Computed properties of Zn5SSe4 (I4/mmm)

This crystal was built from Pb5SSe4 (I4/mmm) by replacing Pb by Zn.

How was it computed?
We optimised the atoms and lattice with plane-wave r2SCAN in our DFT code, keeping the symmetry. For comparison we relaxed it with PBEsol (VASP), the machine-learned potential MACE-MPA-0 and BEEF-vdW (VASP).

Computing times, on virtual CPUs of a shared AMD EPYC server
Method | k-points | One run
r2SCAN (our DFT code) | 8×8×8 | 81 s on 1 CPU
r2SCAN (VASP) | 8×8×8 | not given
PBEsol (VASP) | 8×8×8 | not given
BEEF-vdW (VASP) | 8×8×8 | not given
HSE06 (our DFT code) | 5×5×5 | 47 s on 4 CPUs
HSEsol (our DFT code) | 5×5×5 | 43 s on 4 CPUs
MACE-MPA-0 | n/a | under 1 s on 1 CPU
One run is the wall time to compute the 10-atom cell from scratch, at fixed geometry with those k-points, plus any analysis of its bands, orbitals and charges, which differs between methods.

A machine-learned potential finds that this structure, once disturbed, distorts and gains at least 116 meV per atom. The formation energy's elemental references include the S8 molecule. BEEF-vdW is a GGA with nonlocal correlation for dispersion forces, fitted with surface chemistry in mind. The density of states is a broadened average over interpolated bands, and can be 20% or more from the value at the Fermi level itself.

Where are the atoms?
The crystal is tetragonal, I4/mmm (No. 139), with a = 3.727 Å, c = 26.370 Å. Its sites are S 2b (0, 0, 1/2); Se 4e (0, 0, 0.0978), 4e (0, 0, 0.3011); Zn 2a (0, 0, 0), 4e (0, 0, 0.2009), 4e (0, 0, 0.4054).

What is known of its stability?
At 0 K, MACE-MPA-0 finds it unstable, with imaginary vibration at the zone centre (down to 76i cm⁻¹).

What does the calculation predict?
Formation energy (eV/atom): r2SCAN gives −0.552, PBEsol gives −0.426, MACE-MPA-0 gives −0.439, BEEF-vdW gives −0.422
Volume per atom (Å³): r2SCAN gives 18.31, PBEsol gives 17.89, MACE-MPA-0 gives 18.75, BEEF-vdW gives 19.46
Bulk modulus (GPa): MACE-MPA-0 gives 70
Density of states at E_F (states/eV per atom): r2SCAN gives 0.24, PBEsol gives 0.32, BEEF-vdW gives 0.34

It has no band gap in r2SCAN, and the states at the Fermi level are mainly Se p.

What has been measured?
A sample of this composition has been made, with a cell that fits F-43m (Popa, 2018).